Computed properties of RuRh3Al4 (Im-3m)

RuRh3Al4 was built from RhAl (Pm-3m) by replacing 25% of the Rh by Ru in an ordered pattern.

We optimised the atoms and lattice with plane-wave r2SCAN in our DFT code, keeping the symmetry. For comparison we relaxed it with the machine-learned potential PET-MAD-S 1.6.

Computing times, on virtual CPUs of a shared Intel Xeon (Granite Rapids) server
Method | k-points | One run
r2SCAN (our DFT code) | 8×8×8 | 28 s on 1 CPU
r2SCAN (VASP) | 8×8×8 | not given
PET-MAD-S 1.6 | n/a | under 1 s on 1 CPU
One run is the wall time to compute the 8-atom cell from scratch, at fixed geometry with those k-points, plus any analysis of its bands, orbitals and charges, which differs between methods.

The density of states is a broadened average over interpolated bands, and can be 20% or more from the value at the Fermi level itself.

data_RuRh3Al4
_symmetry_space_group_name_H-M 'Im-3m'
_symmetry_Int_Tables_number 229
_cell_length_a 5.95
_cell_length_b 5.95
_cell_length_c 5.95
_cell_angle_alpha 90
_cell_angle_beta 90
_cell_angle_gamma 90
loop_
_atom_site_label
_atom_site_fract_x
_atom_site_fract_y
_atom_site_fract_z
Al1 0.25 0.25 0.25
Ru1 0 0 0
Rh1 0 0 0.5

Property | Method and value
Formation energy (eV/atom) | r2SCAN gives −1.111, PET-MAD-S 1.6 gives −1.093
Volume per atom (Å³) | r2SCAN gives 13.17, PET-MAD-S 1.6 gives 13.26
Bulk modulus (GPa) | r2SCAN gives 218, PET-MAD-S 1.6 gives 185
Density of states within 0.4 eV of E_F (states/eV per atom) | r2SCAN gives 0.18
Shear modulus (GPa) | r2SCAN gives 127, PET-MAD-S 1.6 gives 115
Debye temperature from elasticity (K) | r2SCAN gives 553, PET-MAD-S 1.6 gives 526

It has no band gap in r2SCAN.

At 0 K, PBEsol in our DFT code finds no imaginary vibration at the zone centre. Its r2SCAN energy of mixing from RhAl and RuAl in the Pm-3m structure is −56 meV/atom.